Computed properties of CsTlHfF6 (P3m1)

CsTlHfF6 was modelled from CsRbTiF6 (P3m1; itself made from Cs2SnF6 by substitution) by replacing Ti by Hf, then replacing Rb by Tl.

Method
We optimised the atoms and lattice with plane-wave PBEsol in Quantum ESPRESSO, keeping the symmetry. We then ran G0W0@PBE (VASP) on the result. For comparison we relaxed it with the machine-learned potential PET-MAD-S 1.6.

The G0W0@PBE gap is rough, as its k-mesh is coarse. Spin-orbit coupling is left out of the properties listed below, though the crystal holds Tl.

Structure
The crystal is trigonal (P3m1). Its primitive cell in extended XYZ format, in Å:
9
Lattice="6.2264 0 0 -3.1132 5.3923 0 0 0 4.8876" pbc="T T T"
F 4.788 0.831 1.156
F 3.113 3.731 1.156
F 1.439 0.831 1.156
F -1.67 4.559 3.817
F 0 1.667 3.817
F 1.67 4.559 3.817
Hf 0 0 0.02
Tl 3.113 1.797 3.134
Cs 0 3.595 1.479

Stability
At 0 K, PBEsol finds a vibration that is very soft or unstable, though PBEsol in the program GPAW finds no imaginary vibration at the zone centre.

Properties
Method | Band gap (eV) | Formation energy (eV/atom) | Volume per atom (Å³) | Bulk modulus (GPa)
PBEsol | 5.87 | −3.208 | 18.23 | n/a
G0W0@PBE | 8.81 | n/a | n/a | n/a
PET-MAD-S 1.6 | n/a | −3.460 | 18.38 | 26

In PBEsol the gap is indirect; the valence edge is mainly F p and Tl s. PBE in the program GPAW disagrees on the volume per atom, giving 19.84 Å³.

Computing times, on virtual CPUs of a shared server
Method | k-points | One run
PBEsol (Quantum ESPRESSO) | 5×5×5 | not given
r2SCAN (GPAW) | 5×5×5 | 4 min on 2 CPUs
HSE06@PBE (GPAW) | 3×3×3 | 2 min on 2 CPUs
G0W0@PBE (VASP) | 2×2×2 | not given
PET-MAD-S 1.6 | n/a | under 1 s on 1 CPU
One run is the wall time to compute the 9-atom cell from scratch, at fixed geometry with those k-points, plus any analysis of its bands, orbitals and charges, which differs between methods.